Relaxed structures from a DFT study of Cd on C's site in SiC (F-43m)

They can include metastable forms and reference structures, such as a clean host or a free molecule. Learned potentials proposed many of the starting structures, and made any amorphous part.

A periodic cell (C35CdSi36, charge -2), relaxed in r2SCAN:
72
Lattice="0 -4.3567 8.7134 8.7134 0 4.3567 -4.3567 8.7134 0" pbc="T T T"
Cd 1.114 1.09 1.084
C -1.163 3.353 1.073
Si -2.21 4.395 2.188
Si 0.028 6.489 2.182
Si 2.374 -0.213 2.392
Si -0.179 2.427 2.375
C -1.127 1.093 3.319
C 1.117 3.363 3.342
C -1.09 5.44 3.285
C 3.267 5.439 3.265
C 1.093 7.602 3.266
C 1.08 -1.18 3.361
C 3.356 1.092 3.352
Si 2.194 2.197 4.344
Si 0.004 0.001 4.351
Si 4.403 -0.005 4.392
Si -2.185 2.192 4.372
Si 6.542 2.185 4.353
Si -0.01 4.378 4.401
Si 4.356 4.367 4.355
Si -2.175 6.497 4.407
Si 2.158 6.494 4.357
C 3.282 -1.091 5.45
C 1.095 1.125 5.408
C 3.278 3.278 5.449
C 3.192 7.551 5.448
C 5.487 1.095 5.473
C -1.096 3.272 5.458
C -3.274 5.412 5.485
C 1.076 5.448 5.461
C 5.419 5.475 5.455
Si -0.012 -2.181 6.535
Si 4.373 -2.175 6.54
Si 2.187 0.039 6.487
Si 6.564 0.001 6.545
Si -0.008 2.186 6.528
Si 4.37 2.193 6.537
Si 2.175 4.358 6.541
Si 4.336 6.548 6.548
Si -2.193 4.335 6.564
C 1.066 -0.996 7.522
C 5.459 -1.082 7.619
C -1.094 1.094 7.614
C 3.278 1.099 7.605
C -3.282 3.178 7.562
C 1.085 3.258 7.619
C 5.439 3.281 7.631
C -1.054 5.434 7.575
C 3.258 5.44 7.634
Si 2.371 -1.913 8.502
Si 6.527 -2.173 8.708
Si -0.005 0.007 8.696
Si 4.397 0.027 8.694
Si -2.187 2.179 8.709
Si 2.179 2.166 8.698
Si -0.027 4.343 8.703
Si 4.345 4.351 8.723
C 5.406 -3.274 9.773
C 7.617 -1.09 9.799
C 3.357 -1.009 9.814
C 1.118 1.051 9.797
C 5.455 1.096 9.784
C -1.017 3.174 9.799
C 3.249 3.251 9.791
Si 2.133 4.346 10.85
Si 4.356 -2.176 10.889
Si 2.203 -0.008 10.892
Si 6.532 0.007 10.884
Si 4.346 2.14 10.862
C 7.531 -3.269 11.892
C 5.447 -1.083 11.982
Si 4.157 4.171 12.88

A periodic cell (C35CdSi36, charge -2, atomic moments summing to 0.9 μB), relaxed in r2SCAN:
72
Lattice="0 -4.3567 8.7134 8.7134 0 4.3567 -4.3567 8.7134 0" pbc="T T T"
Cd 1.108 1.079 1.1
C -1.152 3.344 1.083
Si -2.212 4.393 2.193
Si 0.025 6.496 2.187
Si 2.415 -0.192 2.424
Si -0.22 2.383 2.401
C 1.082 -1.154 3.348
C 1.108 3.332 3.324
C -1.091 5.44 3.285
C 3.264 5.436 3.26
C 1.095 7.608 3.265
C -1.152 1.084 3.36
C 3.37 1.104 3.371
Si 2.172 6.506 4.345
Si -0.001 0.004 4.365
Si 4.414 -0.005 4.398
Si 2.196 2.197 4.354
Si 6.537 2.193 4.351
Si -0.004 4.371 4.389
Si 4.35 4.362 4.353
Si -2.172 6.509 4.398
C 3.285 -1.089 5.45
C 1.097 1.117 5.422
C 1.102 5.447 5.44
C 3.216 7.579 5.45
C 5.493 1.097 5.478
C -1.093 3.269 5.455
C 3.278 3.276 5.455
C -3.274 5.421 5.475
C 5.416 5.469 5.453
Si -0.016 -2.173 6.528
Si 2.19 0.033 6.499
Si -0.005 2.187 6.534
Si 4.371 2.192 6.54
Si -2.184 4.34 6.545
Si 2.183 4.36 6.539
Si 0.037 6.54 6.514
Si 4.344 6.551 6.546
Si 6.562 0.006 6.554
C 1.074 -1.023 7.546
C -1.026 5.425 7.532
C 5.456 -1.084 7.615
C -1.094 1.094 7.619
C 3.277 1.096 7.609
C -3.277 3.203 7.569
C 1.091 3.262 7.618
C 5.438 3.278 7.638
C 3.261 5.449 7.632
Si 2.395 -1.976 8.467
Si 6.525 -2.17 8.707
Si -0.002 0.005 8.704
Si 4.382 0.018 8.694
Si -2.189 2.179 8.713
Si 2.18 2.172 8.696
Si -0.022 4.344 8.693
Si 4.343 4.357 8.719
Si 6.509 2.189 8.752
C 5.401 -3.271 9.768
C 7.613 -1.086 9.799
C 3.326 -1.04 9.804
C 1.116 1.061 9.798
C 5.432 1.091 9.804
C -1.031 3.188 9.796
C 3.251 3.257 9.788
Si 2.126 4.348 10.841
Si 4.357 -2.175 10.893
Si 2.192 -0.014 10.888
Si 6.53 0.004 10.893
Si 4.336 2.15 10.871
C 7.523 -3.252 11.877
C 5.444 -1.082 11.982
Si 4.127 4.193 12.834

A periodic cell (C35CdSi36), relaxed in r2SCAN:
72
Lattice="0 -4.3567 8.7134 8.7134 0 4.3567 -4.3567 8.7134 0" pbc="T T T"
Cd 1.143 1.101 1.12
C -1.145 3.319 1.08
Si -2.215 4.389 2.19
Si 0.027 6.495 2.181
Si -0.267 2.362 2.424
Si 2.437 -0.179 2.454
C 1.085 -1.146 3.344
C 1.105 3.298 3.299
C -1.089 5.436 3.279
C 3.263 5.436 3.26
C 1.1 7.61 3.264
C -1.171 1.068 3.368
C 3.389 1.107 3.385
Si 2.176 6.509 4.343
Si -0.001 0.001 4.374
Si 4.424 -0.005 4.408
Si 2.2 2.189 4.363
Si 6.517 2.191 4.354
Si -0.003 4.365 4.381
Si 4.353 4.363 4.357
Si -2.172 6.502 4.399
C 3.287 -1.095 5.448
C 1.096 1.114 5.421
C -1.095 3.264 5.45
C 1.117 5.444 5.427
C 3.24 7.615 5.443
C 5.49 1.095 5.484
C 3.279 3.275 5.452
C -3.276 5.422 5.473
C 5.423 5.47 5.451
Si -0.019 -2.171 6.514
Si 2.191 0.035 6.491
Si -0.001 2.185 6.532
Si 4.367 2.188 6.54
Si -2.184 4.34 6.532
Si 2.19 4.359 6.535
Si 0.048 6.532 6.503
Si 4.354 6.552 6.543
Si 6.545 0.005 6.557
C 1.071 -1.033 7.548
C -1.008 5.41 7.521
C 5.451 -1.09 7.617
C -1.094 1.099 7.623
C 3.275 1.088 7.613
C -3.285 3.241 7.598
C 1.096 3.26 7.615
C 5.435 3.276 7.638
C 3.262 5.457 7.628
Si 2.419 -1.984 8.409
Si 6.527 -2.169 8.708
Si -0.003 0.009 8.707
Si 4.373 0.007 8.699
Si -2.189 2.181 8.724
Si 2.18 2.169 8.699
Si -0.006 4.342 8.691
Si 4.343 4.361 8.717
Si 6.495 2.185 8.758
C 5.405 -3.268 9.766
C 3.297 -1.078 9.805
C 7.609 -1.081 9.802
C 1.111 1.061 9.796
C 5.418 1.089 9.822
C -1.034 3.209 9.802
C 3.249 3.262 9.792
Si 2.119 4.354 10.833
Si 4.364 -2.184 10.895
Si 2.184 -0.012 10.883
Si 6.527 0.008 10.898
Si 4.332 2.155 10.874
C 7.512 -3.24 11.874
C 5.438 -1.077 11.981
Si 4.119 4.252 12.832

A periodic cell (C35CdSi36, atomic moments summing to 1.1 μB), relaxed in r2SCAN:
72
Lattice="0 -4.3567 8.7134 8.7134 0 4.3567 -4.3567 8.7134 0" pbc="T T T"
Cd 1.108 1.16 1.102
C -1.16 3.338 1.074
Si -2.218 4.393 2.188
Si 0.032 6.489 2.178
Si 2.402 -0.23 2.4
Si -0.257 2.422 2.431
C 1.076 -1.145 3.328
C -1.161 1.078 3.346
C 3.33 1.097 3.321
C 1.111 3.333 3.324
C -1.093 5.444 3.279
C 3.265 5.441 3.264
C 1.093 7.609 3.263
Si -0.007 0.004 4.369
Si 4.401 -0.005 4.388
Si 2.185 2.194 4.358
Si 6.525 2.188 4.358
Si -0.007 4.375 4.393
Si 4.354 4.361 4.354
Si -2.176 6.502 4.4
Si 2.159 6.498 4.351
C 3.28 -1.089 5.443
C 1.091 1.114 5.42
C 3.277 3.272 5.445
C 1.098 5.447 5.446
C 5.419 5.471 5.449
C 5.471 1.095 5.468
C -1.093 3.27 5.455
C -3.274 5.421 5.472
C 3.208 7.578 5.452
Si -0.006 -2.179 6.527
Si 2.188 0.036 6.495
Si -0.004 2.185 6.532
Si 4.363 2.192 6.538
Si -2.181 4.341 6.543
Si 2.183 4.355 6.535
Si 0.038 6.54 6.516
Si 4.337 6.537 6.542
Si 6.54 0.002 6.55
C -1.02 5.422 7.547
C 5.454 -1.086 7.622
C 1.074 -1.029 7.551
C -1.091 1.091 7.617
C 3.278 1.094 7.612
C -3.276 3.21 7.582
C 1.095 3.257 7.616
C 5.435 3.278 7.634
C 3.261 5.444 7.63
Si 2.442 -1.934 8.451
Si 6.533 -2.172 8.706
Si -0.003 0.007 8.704
Si 4.393 0.025 8.7
Si -2.186 2.166 8.71
Si 2.182 2.169 8.699
Si 6.508 2.193 8.749
Si 0.002 4.344 8.693
Si 4.343 4.353 8.719
C 5.422 -3.271 9.777
C 7.617 -1.093 9.805
C 3.342 -1.033 9.816
C 1.112 1.058 9.794
C 5.442 1.095 9.808
C -1.033 3.2 9.791
C 3.253 3.257 9.797
Si 4.371 -2.176 10.887
Si 2.194 -0.006 10.89
Si 6.532 0.003 10.891
Si 4.342 2.144 10.866
Si 2.138 4.348 10.851
C 7.559 -3.262 11.925
C 5.445 -1.086 11.981
Si 4.143 4.157 12.871

A periodic cell (C35CdSi36, charge +2), relaxed in r2SCAN:
72
Lattice="0 -4.3567 8.7134 8.7134 0 4.3567 -4.3567 8.7134 0" pbc="T T T"
Cd 1.168 1.458 1.053
C -1.15 3.306 1.075
Si -2.231 4.386 2.195
Si 0.027 6.495 2.186
Si 2.368 -0.229 2.37
Si -0.376 2.461 2.536
C 1.064 -1.117 3.289
C 3.28 1.089 3.273
C 1.11 3.284 3.296
C -1.098 5.442 3.272
C 3.265 5.436 3.265
C 1.094 7.609 3.263
C -1.182 1.05 3.356
Si 2.163 6.497 4.34
Si -0.015 -0.005 4.384
Si 4.389 -0.018 4.374
Si 2.178 2.176 4.372
Si 6.51 2.175 4.361
Si 4.349 4.344 4.352
Si -0.018 4.37 4.39
Si -2.178 6.504 4.389
C 3.275 -1.098 5.429
C 1.082 1.095 5.436
C 3.269 3.259 5.439
C 1.116 5.437 5.427
C 5.42 5.454 5.442
C 5.449 1.087 5.456
C -1.096 3.257 5.456
C -3.275 5.429 5.459
C 3.236 7.598 5.456
Si -0.005 -2.187 6.523
Si 2.2 0.031 6.502
Si 6.52 -0.006 6.543
Si -0.004 2.179 6.543
Si 4.353 2.186 6.533
Si -2.178 4.343 6.53
Si 2.186 4.343 6.534
Si 0.053 6.535 6.498
Si 4.337 6.517 6.538
C -1 5.391 7.539
C 1.06 -1.068 7.59
C 5.462 -1.098 7.626
C -1.094 1.084 7.625
C 3.275 1.095 7.621
C -3.27 3.244 7.615
C 1.099 3.251 7.619
C 5.428 3.263 7.634
C 3.262 5.436 7.626
Si 2.63 -1.809 8.269
Si 6.544 -2.182 8.71
Si -0.008 0.016 8.714
Si 4.39 0.021 8.696
Si -2.187 2.154 8.714
Si 2.184 2.174 8.705
Si 0.026 4.337 8.698
Si 4.341 4.348 8.717
Si 6.486 2.186 8.764
C 5.443 -3.275 9.792
C 3.313 -1.069 9.836
C 7.618 -1.101 9.813
C 1.099 1.069 9.797
C 5.429 1.085 9.833
C -1.064 3.23 9.79
C 3.261 3.256 9.806
Si 4.385 -2.187 10.89
Si 2.183 0.005 10.892
Si 6.532 -0.01 10.902
Si 4.335 2.147 10.877
Si 2.155 4.337 10.865
C 7.606 -3.267 11.975
C 5.445 -1.099 11.985
Si 4.176 4.164 12.915

A periodic cell (C35CdSi36, charge +2, atomic moments summing to 1 μB), relaxed in r2SCAN:
72
Lattice="0 -4.3567 8.7134 8.7134 0 4.3567 -4.3567 8.7134 0" pbc="T T T"
Cd 1.285 1.204 1.114
C -1.155 3.327 1.074
Si -2.235 4.4 2.191
Si 0.041 6.482 2.185
Si -0.285 2.393 2.387
Si 2.431 -0.29 2.452
C 1.069 -1.156 3.34
C -1.145 1.082 3.326
C 3.324 1.09 3.322
C 1.094 3.278 3.273
C -1.092 5.434 3.278
C 3.262 5.433 3.263
C 1.098 7.611 3.269
Si 2.165 6.5 4.345
Si -0.007 0.001 4.379
Si 4.404 -0.009 4.393
Si 2.181 2.18 4.363
Si 6.504 2.189 4.36
Si -0.013 4.367 4.387
Si 4.348 4.353 4.357
Si -2.179 6.488 4.409
C 3.277 -1.094 5.444
C 1.081 1.115 5.42
C 3.267 3.265 5.442
C 1.115 5.437 5.433
C 5.415 5.464 5.445
C 5.461 1.095 5.467
C -1.101 3.265 5.452
C -3.279 5.421 5.473
C 3.239 7.612 5.463
Si -0.013 -2.174 6.512
Si 6.524 0.011 6.547
Si 2.185 0.055 6.479
Si -0.007 2.183 6.535
Si 4.358 2.191 6.536
Si -2.189 4.346 6.532
Si 2.186 4.347 6.538
Si 0.049 6.537 6.502
Si 4.345 6.526 6.548
C 1.056 -1.018 7.541
C 5.454 -1.09 7.62
C -1.101 1.095 7.62
C 3.27 1.096 7.614
C -3.276 3.256 7.626
C 1.09 3.258 7.618
C 5.433 3.276 7.635
C -1.035 5.415 7.561
C 3.257 5.443 7.628
Si 2.491 -1.843 8.327
Si 6.534 -2.176 8.709
Si -0.008 0.023 8.704
Si 4.384 0.026 8.695
Si -2.186 2.162 8.724
Si 2.178 2.173 8.704
Si 0.016 4.343 8.706
Si 4.34 4.357 8.721
Si 6.49 2.192 8.757
C 5.433 -3.27 9.787
C 3.3 -1.073 9.817
C 7.608 -1.087 9.803
C 1.108 1.061 9.792
C 5.427 1.093 9.826
C -1.029 3.197 9.794
C 3.254 3.261 9.802
Si 4.377 -2.19 10.891
Si 2.179 0 10.88
Si 6.527 0 10.899
Si 4.33 2.154 10.875
Si 2.144 4.347 10.857
C 7.575 -3.248 11.948
C 5.436 -1.087 11.98
Si 4.137 4.196 12.889

A periodic cell (C35CdSi36, charge +4), relaxed in r2SCAN:
72
Lattice="0 -4.3567 8.7134 8.7134 0 4.3567 -4.3567 8.7134 0" pbc="T T T"
Cd 1.093 1.107 1.103
C -1.11 3.305 1.082
Si -2.228 4.408 2.201
Si 0.048 6.491 2.189
Si 2.476 -0.284 2.472
Si -0.295 2.487 2.481
C 1.083 -1.109 3.303
C -1.107 1.09 3.305
C 3.305 1.107 3.299
C 1.111 3.3 3.297
C -1.084 5.449 3.283
C 3.272 5.438 3.266
C 1.098 7.619 3.272
Si 2.155 6.487 4.346
Si 0.009 0.014 4.396
Si 4.414 -0.002 4.402
Si 2.188 2.191 4.39
Si 6.513 2.187 4.365
Si -0.007 4.393 4.413
Si 4.358 4.351 4.358
Si -2.164 6.501 4.415
C 1.088 1.114 5.445
C 5.434 5.459 5.443
C 3.285 -1.083 5.455
C 5.462 1.106 5.465
C -1.088 3.276 5.464
C 3.278 3.273 5.451
C -3.271 5.439 5.463
C 1.115 5.443 5.458
C 3.247 7.607 5.462
Si 0.003 -2.173 6.513
Si 6.526 0.019 6.539
Si 2.203 0.062 6.498
Si 4.364 2.199 6.542
Si -2.183 4.363 6.527
Si 4.358 6.516 6.541
Si 0.063 6.557 6.51
Si 0.003 2.191 6.553
Si 2.199 4.353 6.55
C 1.083 -1.055 7.599
C 5.465 -1.077 7.628
C -1.084 1.094 7.63
C 3.281 1.101 7.625
C -3.254 3.243 7.606
C 1.096 3.274 7.628
C 5.447 3.279 7.639
C -1.057 5.441 7.603
C 3.274 5.453 7.631
Si 2.476 -1.879 8.423
Si 6.554 -2.168 8.713
Si 0.009 0.035 8.717
Si 4.406 0.046 8.697
Si -2.178 2.153 8.72
Si 2.184 2.186 8.706
Si 0.036 4.363 8.714
Si 4.349 4.364 8.72
Si 6.496 2.209 8.771
C 5.449 -3.254 9.791
C 3.304 -1.062 9.819
C 7.631 -1.081 9.808
C 1.109 1.083 9.797
C 5.456 1.088 9.825
C -1.056 3.242 9.792
C 3.268 3.265 9.803
Si 2.144 4.346 10.846
Si 4.397 -2.174 10.892
Si 2.185 0.02 10.887
Si 6.549 -0.002 10.908
Si 4.339 2.137 10.854
C 7.599 -3.248 11.959
C 5.453 -1.085 11.986
Si 4.074 4.077 12.786

A periodic cell (C35CdSi36, charge -1, atomic moments summing to 0.6 μB), relaxed in r2SCAN:
72
Lattice="0 -4.3567 8.7134 8.7134 0 4.3567 -4.3567 8.7134 0" pbc="T T T"
Cd 1.112 1.079 1.098
C -1.152 3.336 1.077
Si -2.212 4.391 2.189
Si 0.026 6.494 2.182
Si 2.408 -0.186 2.423
Si -0.217 2.393 2.401
C 1.084 -1.157 3.349
C -1.149 1.082 3.344
C 1.111 3.334 3.324
C -1.091 5.439 3.282
C 3.264 5.438 3.262
C 1.096 7.607 3.264
C 3.374 1.102 3.369
Si 0.001 0.003 4.363
Si 4.414 -0.004 4.4
Si 2.197 2.195 4.354
Si 6.531 2.188 4.352
Si -0.006 4.372 4.391
Si 4.353 4.365 4.356
Si -2.174 6.502 4.402
Si 2.166 6.503 4.351
C 3.285 -1.092 5.449
C 1.096 1.119 5.416
C 1.094 5.446 5.444
C 3.21 7.58 5.446
C 5.489 1.095 5.479
C -1.095 3.268 5.453
C 3.279 3.277 5.453
C -3.274 5.418 5.478
C 5.42 5.472 5.453
Si -0.016 -2.177 6.525
Si 2.189 0.036 6.491
Si -0.004 2.186 6.53
Si 4.369 2.19 6.539
Si -2.188 4.338 6.548
Si 2.182 4.36 6.538
Si 0.032 6.535 6.521
Si 4.344 6.552 6.544
Si 6.555 0.003 6.552
C 1.071 -1.018 7.54
C -1.032 5.424 7.548
C 5.454 -1.086 7.619
C -1.093 1.097 7.62
C 3.277 1.093 7.61
C -3.28 3.203 7.573
C 1.092 3.26 7.617
C 5.437 3.279 7.636
C 3.262 5.45 7.63
Si 2.392 -1.96 8.467
Si 6.528 -2.17 8.708
Si -0.003 0.008 8.703
Si 4.385 0.016 8.699
Si -2.188 2.18 8.717
Si 2.18 2.168 8.699
Si 6.512 2.188 8.744
Si -0.016 4.344 8.696
Si 4.343 4.357 8.721
C 5.405 -3.271 9.767
C 7.614 -1.084 9.8
C 3.329 -1.043 9.809
C 1.115 1.058 9.797
C 5.437 1.091 9.801
C -1.027 3.196 9.8
C 3.25 3.257 9.792
Si 2.126 4.351 10.84
Si 4.362 -2.179 10.892
Si 2.194 -0.01 10.888
Si 6.53 0.008 10.891
Si 4.34 2.146 10.868
C 7.52 -3.254 11.88
C 5.444 -1.079 11.982
Si 4.131 4.201 12.844

A periodic cell (C35CdSi36, charge -1, atomic moments summing to 1.4 μB), relaxed in r2SCAN:
72
Lattice="0 -4.3567 8.7134 8.7134 0 4.3567 -4.3567 8.7134 0" pbc="T T T"
Cd 1.101 1.136 1.099
C -1.162 3.347 1.079
Si -2.218 4.394 2.195
Si 0.03 6.493 2.187
Si 2.425 -0.246 2.409
Si -0.256 2.405 2.42
C 1.073 -1.139 3.325
C 3.327 1.104 3.322
C 1.105 3.329 3.321
C -1.093 5.444 3.282
C 3.264 5.437 3.262
C 1.094 7.611 3.263
C -1.165 1.082 3.362
Si 2.165 6.502 4.342
Si -0.01 0.007 4.368
Si 4.397 -0.007 4.381
Si 2.184 2.198 4.355
Si 6.531 2.195 4.356
Si -0.008 4.371 4.388
Si 4.35 4.357 4.351
Si -2.172 6.515 4.393
C 3.281 -1.086 5.446
C 1.093 1.112 5.426
C 3.275 3.271 5.448
C 1.103 5.447 5.44
C 5.415 5.469 5.45
C 5.473 1.096 5.466
C -1.093 3.27 5.458
C -3.271 5.427 5.469
C 3.21 7.574 5.459
Si -0.006 -2.173 6.531
Si 2.191 0.031 6.506
Si -0.005 2.187 6.537
Si 4.365 2.196 6.54
Si -2.177 4.345 6.544
Si 2.184 4.355 6.537
Si 0.042 6.546 6.511
Si 4.337 6.539 6.546
Si 6.546 0.006 6.554
C -1.014 5.425 7.532
C 5.456 -1.083 7.619
C 1.078 -1.035 7.558
C -1.09 1.088 7.617
C 3.278 1.099 7.611
C -3.27 3.212 7.58
C 1.096 3.259 7.617
C 5.435 3.278 7.637
C 3.261 5.444 7.632
Si 2.442 -1.954 8.458
Si 6.532 -2.169 8.705
Si -0.003 0.001 8.705
Si 4.388 0.026 8.695
Si -2.186 2.167 8.706
Si 2.182 2.174 8.696
Si -0.002 4.344 8.688
Si 4.343 4.354 8.717
Si 6.505 2.196 8.756
C 5.419 -3.27 9.778
C 7.617 -1.091 9.803
C 3.341 -1.029 9.81
C 1.112 1.062 9.796
C 5.435 1.096 9.812
C -1.031 3.192 9.783
C 3.255 3.258 9.793
Si 4.365 -2.169 10.889
Si 2.192 -0.013 10.89
Si 6.532 0 10.894
Si 4.337 2.15 10.872
Si 2.142 4.345 10.856
C 7.563 -3.256 11.921
C 5.446 -1.087 11.982
Si 4.123 4.138 12.852

A periodic cell (C35CdSi36, charge +1, atomic moments summing to 0.5 μB), relaxed in r2SCAN:
72
Lattice="0 -4.3567 8.7134 8.7134 0 4.3567 -4.3567 8.7134 0" pbc="T T T"
Cd 1.262 1.303 1.061
C -1.16 3.321 1.08
Si -2.23 4.392 2.193
Si 0.033 6.489 2.188
Si 2.404 -0.233 2.422
Si -0.302 2.376 2.423
C 1.071 -1.141 3.326
C 3.332 1.091 3.332
C 1.097 3.28 3.287
C -1.095 5.434 3.278
C 3.261 5.437 3.265
C 1.099 7.61 3.268
C -1.172 1.068 3.354
Si 2.169 6.505 4.346
Si -0.011 -0.002 4.379
Si 4.403 -0.012 4.393
Si 2.185 2.18 4.366
Si 6.508 2.186 4.361
Si -0.012 4.363 4.385
Si 4.348 4.354 4.356
Si -2.179 6.496 4.399
C 3.277 -1.098 5.435
C 1.085 1.108 5.424
C 3.271 3.265 5.444
C 1.116 5.44 5.428
C 5.416 5.464 5.447
C 5.466 1.091 5.472
C -1.099 3.259 5.451
C -3.279 5.421 5.471
C 3.24 7.612 5.455
Si -0.018 -2.178 6.518
Si 2.19 0.036 6.493
Si -0.005 2.18 6.537
Si 4.358 2.188 6.538
Si -2.182 4.339 6.534
Si 2.185 4.348 6.536
Si 0.043 6.534 6.506
Si 4.343 6.534 6.545
Si 6.529 0 6.553
C 1.048 -1.033 7.549
C -1.006 5.391 7.534
C 5.46 -1.096 7.623
C -1.1 1.093 7.623
C 3.271 1.096 7.616
C -3.282 3.253 7.621
C 1.095 3.253 7.617
C 5.431 3.272 7.637
C 3.26 5.443 7.627
Si 2.563 -1.825 8.279
Si 6.534 -2.179 8.709
Si -0.01 0.013 8.709
Si 4.373 0.008 8.694
Si -2.187 2.169 8.723
Si 2.18 2.171 8.703
Si 0.012 4.334 8.7
Si 4.338 4.352 8.721
Si 6.488 2.186 8.759
C 5.425 -3.272 9.784
C 3.302 -1.077 9.834
C 7.608 -1.091 9.806
C 1.105 1.061 9.797
C 5.419 1.088 9.826
C -1.04 3.206 9.802
C 3.253 3.258 9.804
Si 4.375 -2.188 10.898
Si 2.179 -0.005 10.89
Si 6.525 -0.001 10.899
Si 4.333 2.154 10.879
Si 2.14 4.346 10.855
C 7.562 -3.255 11.938
C 5.439 -1.088 11.984
Si 4.157 4.224 12.903

A periodic cell (C35CdSi36, charge +1, atomic moments summing to 1.6 μB), relaxed in r2SCAN:
72
Lattice="0 -4.3567 8.7134 8.7134 0 4.3567 -4.3567 8.7134 0" pbc="T T T"
Cd 1.096 1.084 1.094
C -1.145 3.332 1.078
Si -2.221 4.401 2.187
Si 0.035 6.487 2.18
Si 2.414 -0.237 2.42
Si -0.224 2.428 2.408
C 1.079 -1.147 3.335
C -1.132 1.091 3.322
C 3.331 1.099 3.325
C 1.107 3.332 3.319
C -1.092 5.443 3.282
C 3.264 5.439 3.263
C 1.091 7.61 3.265
Si 0.002 0.009 4.373
Si 4.405 -0.001 4.392
Si 2.188 2.196 4.363
Si 6.523 2.187 4.356
Si -0.005 4.382 4.4
Si 4.353 4.361 4.354
Si -2.177 6.498 4.408
Si 2.153 6.492 4.352
C 3.28 -1.087 5.449
C 1.091 1.118 5.423
C 3.277 3.274 5.449
C 5.421 5.469 5.446
C 5.472 1.098 5.467
C -1.093 3.272 5.455
C -3.276 5.422 5.473
C 1.095 5.442 5.453
C 3.208 7.575 5.454
Si -0.008 -2.177 6.521
Si 2.187 0.047 6.492
Si 6.539 0.01 6.543
Si -0.003 2.184 6.534
Si 4.366 2.192 6.536
Si -2.188 4.346 6.539
Si 2.183 4.355 6.54
Si 0.04 6.543 6.515
Si 4.343 6.533 6.542
C 5.454 -1.082 7.62
C 1.078 -1.028 7.557
C -1.091 1.091 7.619
C 3.279 1.096 7.612
C -3.27 3.203 7.573
C 1.09 3.262 7.619
C 5.44 3.28 7.633
C -1.046 5.436 7.572
C 3.263 5.447 7.63
Si 2.403 -1.934 8.479
Si 6.533 -2.173 8.708
Si -0.001 0.017 8.704
Si 4.396 0.031 8.7
Si -2.185 2.163 8.712
Si 2.179 2.171 8.701
Si 0.003 4.349 8.702
Si 4.344 4.357 8.72
Si 6.506 2.195 8.751
C 5.422 -3.267 9.776
C 7.619 -1.087 9.799
C 3.328 -1.038 9.81
C 1.111 1.063 9.794
C 5.448 1.089 9.803
C -1.035 3.203 9.794
C 3.255 3.257 9.795
Si 2.134 4.349 10.845
Si 4.374 -2.177 10.886
Si 2.19 0.002 10.887
Si 6.536 0.001 10.891
Si 4.343 2.139 10.857
C 7.556 -3.26 11.918
C 5.445 -1.083 11.981
Si 4.117 4.127 12.834

A periodic cell (C35CdSi36, charge +3, atomic moments summing to 0.4 μB), relaxed in r2SCAN:
72
Lattice="0 -4.3567 8.7134 8.7134 0 4.3567 -4.3567 8.7134 0" pbc="T T T"
Cd 1.23 1.341 0.969
C -1.126 3.296 1.086
Si -2.229 4.395 2.197
Si 0.029 6.497 2.189
Si 2.387 -0.244 2.417
Si -0.293 2.411 2.463
C 1.063 -1.118 3.302
C -1.149 1.074 3.331
C 3.282 1.1 3.282
C 1.097 3.288 3.29
C -1.095 5.443 3.277
C 3.263 5.437 3.265
C 1.091 7.616 3.267
Si 2.156 6.494 4.343
Si -0.01 0.005 4.39
Si 4.394 -0.006 4.382
Si 2.176 2.186 4.377
Si 6.51 2.181 4.363
Si 4.349 4.348 4.355
Si -0.016 4.38 4.399
Si -2.178 6.5 4.4
C 3.274 -1.088 5.434
C 1.079 1.108 5.436
C 3.268 3.267 5.444
C 1.113 5.44 5.439
C 5.425 5.454 5.443
C 5.451 1.097 5.457
C -1.097 3.266 5.454
C -3.278 5.433 5.462
C 3.234 7.598 5.462
Si -0.005 -2.18 6.517
Si 6.52 0.009 6.54
Si 2.197 0.053 6.493
Si -0.006 2.185 6.546
Si 4.357 2.194 6.535
Si 2.187 4.347 6.542
Si -2.184 4.353 6.526
Si 0.058 6.547 6.496
Si 4.342 6.514 6.541
C 1.062 -1.053 7.587
C 5.465 -1.087 7.625
C -1.095 1.091 7.629
C 3.274 1.105 7.621
C -3.267 3.247 7.614
C 1.09 3.262 7.623
C 5.438 3.272 7.636
C -1.028 5.413 7.565
C 3.263 5.442 7.629
Si 2.627 -1.759 8.263
Si 6.544 -2.177 8.713
Si -0.004 0.026 8.716
Si 4.398 0.04 8.694
Si -2.188 2.156 8.719
Si 2.179 2.183 8.707
Si 0.026 4.351 8.707
Si 4.342 4.355 8.718
Si 6.487 2.195 8.766
C 5.441 -3.264 9.794
C 3.307 -1.059 9.831
C 7.618 -1.091 9.811
C 1.096 1.08 9.797
C 5.438 1.089 9.83
C -1.072 3.244 9.795
C 3.261 3.262 9.805
Si 4.386 -2.178 10.891
Si 2.176 0.014 10.888
Si 6.535 -0.005 10.905
Si 4.332 2.146 10.868
Si 2.148 4.342 10.858
C 7.601 -3.259 11.97
C 5.446 -1.091 11.987
Si 4.13 4.131 12.876
